Relaxed structures: SiP2O6F2

Biaxial strain was applied to SiP2O6F2 in the (0001) plane. Positive strain is tensile. Indices refer to the conventional cell of the ordered crystal (P-3). The atoms and the rest of the lattice relaxed, so that the only stress is the imposed one.

SiP2O6F2 (P-3), relaxed in HSE06+D3 (VASP):
{"group": "P-3", "cell": {"a": 4.75, "c": 6.547}, "sites": [["F", "2d", "1/3", "2/3", 0.5487], ["O", "6g", 0.0744, 0.7442, 0.8428], ["P", "2d", "1/3", "2/3", 0.7829], ["Si", "1a", 0, 0, 0]]}

SiP2O6F2 (P-3), -1.5% biaxial strain in the (0001) plane, relaxed in HSE06+D3 (VASP):
{"group": "P-3", "cell": {"a": 4.678, "c": 6.678}, "sites": [["F", "2d", "1/3", "2/3", 0.5557], ["O", "6g", 0.0629, 0.7334, 0.8449], ["P", "2d", "1/3", "2/3", 0.7851], ["Si", "1a", 0, 0, 0]]}

SiP2O6F2 (P-3), -1.5% biaxial strain in the (0001) plane, relaxed in rev-vdW-DF2 (VASP):
{"group": "P-3", "cell": {"a": 4.681, "c": 6.59}, "sites": [["F", "2d", "1/3", "2/3", 0.5443], ["O", "6g", 0.0528, 0.7242, 0.841], ["P", "2d", "1/3", "2/3", 0.7804], ["Si", "1a", 0, 0, 0]]}

SiP2O6F2 (P-3), -1.5% biaxial strain in the (0001) plane, relaxed in r2SCAN+D3(BJ) (VASP):
{"group": "P-3", "cell": {"a": 4.657, "c": 6.451}, "sites": [["F", "2d", "1/3", "2/3", 0.5389], ["O", "6g", 0.0567, 0.7275, 0.8392], ["P", "2d", "1/3", "2/3", 0.7774], ["Si", "1a", 0, 0, 0]]}

SiP2O6F2 (P-3), -0.75% biaxial strain in the (0001) plane, relaxed in HSE06+D3 (VASP):
{"group": "P-3", "cell": {"a": 4.714, "c": 6.616}, "sites": [["F", "2d", "1/3", "2/3", 0.5525], ["O", "6g", 0.0685, 0.7386, 0.8439], ["P", "2d", "1/3", "2/3", 0.7841], ["Si", "1a", 0, 0, 0]]}

SiP2O6F2 (P-3), -0.75% biaxial strain in the (0001) plane, relaxed in rev-vdW-DF2 (VASP):
{"group": "P-3", "cell": {"a": 4.717, "c": 6.537}, "sites": [["F", "2d", "1/3", "2/3", 0.5416], ["O", "6g", 0.0579, 0.7289, 0.8402], ["P", "2d", "1/3", "2/3", 0.7797], ["Si", "1a", 0, 0, 0]]}

SiP2O6F2 (P-3), -0.75% biaxial strain in the (0001) plane, relaxed in r2SCAN+D3(BJ) (VASP):
{"group": "P-3", "cell": {"a": 4.692, "c": 6.402}, "sites": [["F", "2d", "1/3", "2/3", 0.5364], ["O", "6g", 0.062, 0.7324, 0.8385], ["P", "2d", "1/3", "2/3", 0.7768], ["Si", "1a", 0, 0, 0]]}

SiP2O6F2 (P-3), +0.75% biaxial strain in the (0001) plane, relaxed in HSE06+D3 (VASP):
{"group": "P-3", "cell": {"a": 4.785, "c": 6.49}, "sites": [["F", "2d", "1/3", "2/3", 0.5455], ["O", "6g", 0.0804, 0.7499, 0.8418], ["P", "2d", "1/3", "2/3", 0.7819], ["Si", "1a", 0, 0, 0]]}

SiP2O6F2 (P-3), +0.75% biaxial strain in the (0001) plane, relaxed in rev-vdW-DF2 (VASP):
{"group": "P-3", "cell": {"a": 4.788, "c": 6.424}, "sites": [["F", "2d", "1/3", "2/3", 0.5355], ["O", "6g", 0.0687, 0.7389, 0.8384], ["P", "2d", "1/3", "2/3", 0.778], ["Si", "1a", 0, 0, 0]]}

SiP2O6F2 (P-3), +0.75% biaxial strain in the (0001) plane, relaxed in r2SCAN+D3(BJ) (VASP):
{"group": "P-3", "cell": {"a": 4.763, "c": 6.298}, "sites": [["F", "2d", "1/3", "2/3", 0.5307], ["O", "6g", 0.0731, 0.7428, 0.8368], ["P", "2d", "1/3", "2/3", 0.7753], ["Si", "1a", 0, 0, 0]]}

SiP2O6F2 (P-3), +1.5% biaxial strain in the (0001) plane, relaxed in HSE06+D3 (VASP):
{"group": "P-3", "cell": {"a": 4.821, "c": 6.426}, "sites": [["F", "2d", "1/3", "2/3", 0.5419], ["O", "6g", 0.0869, 0.756, 0.8407], ["P", "2d", "1/3", "2/3", 0.7807], ["Si", "1a", 0, 0, 0]]}

SiP2O6F2 (P-3), +1.5% biaxial strain in the (0001) plane, relaxed in rev-vdW-DF2 (VASP):
{"group": "P-3", "cell": {"a": 4.824, "c": 6.369}, "sites": [["F", "2d", "1/3", "2/3", 0.5325], ["O", "6g", 0.0744, 0.7442, 0.8375], ["P", "2d", "1/3", "2/3", 0.7772], ["Si", "1a", 0, 0, 0]]}

SiP2O6F2 (P-3), +1.5% biaxial strain in the (0001) plane, relaxed in r2SCAN+D3(BJ) (VASP):
{"group": "P-3", "cell": {"a": 4.799, "c": 6.244}, "sites": [["F", "2d", "1/3", "2/3", 0.5277], ["O", "6g", 0.0792, 0.7484, 0.8359], ["P", "2d", "1/3", "2/3", 0.7744], ["Si", "1a", 0, 0, 0]]}

SiP2O6F2 (P-3), +1.5% biaxial strain in the (0001) plane, other dimensions held, relaxed in HSE06+D3 (VASP):
{"group": "P-3", "cell": {"a": 4.821, "c": 6.554}, "sites": [["F", "2d", "1/3", "2/3", 0.5506], ["O", "6g", 0.0867, 0.7557, 0.8437], ["P", "2d", "1/3", "2/3", 0.7847], ["Si", "1a", 0, 0, 0]]}

SiP2O6F2 (P-3), +1.5% biaxial strain in the (0001) plane, other dimensions held, relaxed in rev-vdW-DF2 (VASP):
{"group": "P-3", "cell": {"a": 4.824, "c": 6.479}, "sites": [["F", "2d", "1/3", "2/3", 0.5401], ["O", "6g", 0.0741, 0.7439, 0.8401], ["P", "2d", "1/3", "2/3", 0.7806], ["Si", "1a", 0, 0, 0]]}

SiP2O6F2 (P-3), +1.5% biaxial strain in the (0001) plane, other dimensions held, relaxed in r2SCAN+D3(BJ) (VASP):
{"group": "P-3", "cell": {"a": 4.799, "c": 6.349}, "sites": [["F", "2d", "1/3", "2/3", 0.535], ["O", "6g", 0.0788, 0.748, 0.8384], ["P", "2d", "1/3", "2/3", 0.7777], ["Si", "1a", 0, 0, 0]]}
